Computed properties of Hg7Al (Fm-3m)

Hg7Al was derived from Au7Al (Fm-3m) by replacing Au by Hg.

Our DFT code relaxed the cell in r2SCAN, with our DFT code's soft PAW datasets, plane waves to 500 eV, Gaussian smearing of 0.1 eV. A copy was also relaxed with the hybrid HSE06 (our DFT code) and PBEsol (VASP).

Computing times, on virtual CPUs of a shared AMD EPYC server
Method | k-points | One run
r2SCAN (our DFT code) | 8×8×8 | 49 s on 1 CPU
r2SCAN (VASP) | 8×8×8 | not given
PBEsol (VASP) | 8×8×8 | not given
r2SCAN+SOC (our DFT code) | 8×8×8 | 59 s on 2 CPUs
mBEEF (VASP) | 8×8×8 | not given
HSE06 (our DFT code) | 7×7×7 | 52 s on 12 CPUs
One run is the wall time to compute the 8-atom cell from scratch, at fixed geometry with those k-points, plus any analysis of its bands, orbitals and charges, which differs between methods.

A machine-learned potential finds that this structure, once disturbed, distorts and gains at least 49 meV per atom. HSE06 tends to make a metal's bands too wide and its moments too large, so a GGA is often nearer to measurement. The density of states is a broadened average over interpolated bands, and can be 20% or more from the value at the Fermi level itself.

The crystal is cubic (Fm-3m). Its primitive cell in fractional coordinates:
a, b, c = 6.547, 6.547, 6.547 Å; α, β, γ = 60°, 60°, 60°
Al 0.5 0.5 0.5
Hg 0 0 0
Hg 0.5 0 0
Hg 0.5 0 0.5
Hg 0 0.5 0.5
Hg 0 0.5 0
Hg 0.5 0.5 0
Hg 0 0 0.5

At 0 K, PBEsol+D3(BJ)-ATM in our DFT code finds a vibration that is very soft or unstable, though local-orbital PBEsol in the program SIESTA finds no imaginary vibration at the zone centre. In r2SCAN it is unstable against its elements.

Property | r2SCAN | HSE06 | PBEsol
Formation energy (eV/atom) | 0.124 | 0.096 | 0.056
Volume per atom (Å³) | 24.80 | 24.11 | 22.47
Bulk modulus (GPa) | n/a | n/a | 42
Density of states at E_F (states/eV per atom) | 0.26 | 0.29 | 0.31
Shear modulus (GPa) | n/a | n/a | 5

It has no band gap in r2SCAN, and the states at the Fermi level are mainly Hg s and Hg p. It has none in HSE06 either. Local-orbital PBEsol in the program SIESTA disagrees on the volume per atom, giving 19.55 Å³. PBEsol+D3(BJ)-ATM in our DFT code disagrees on the bulk modulus, giving 61 GPa.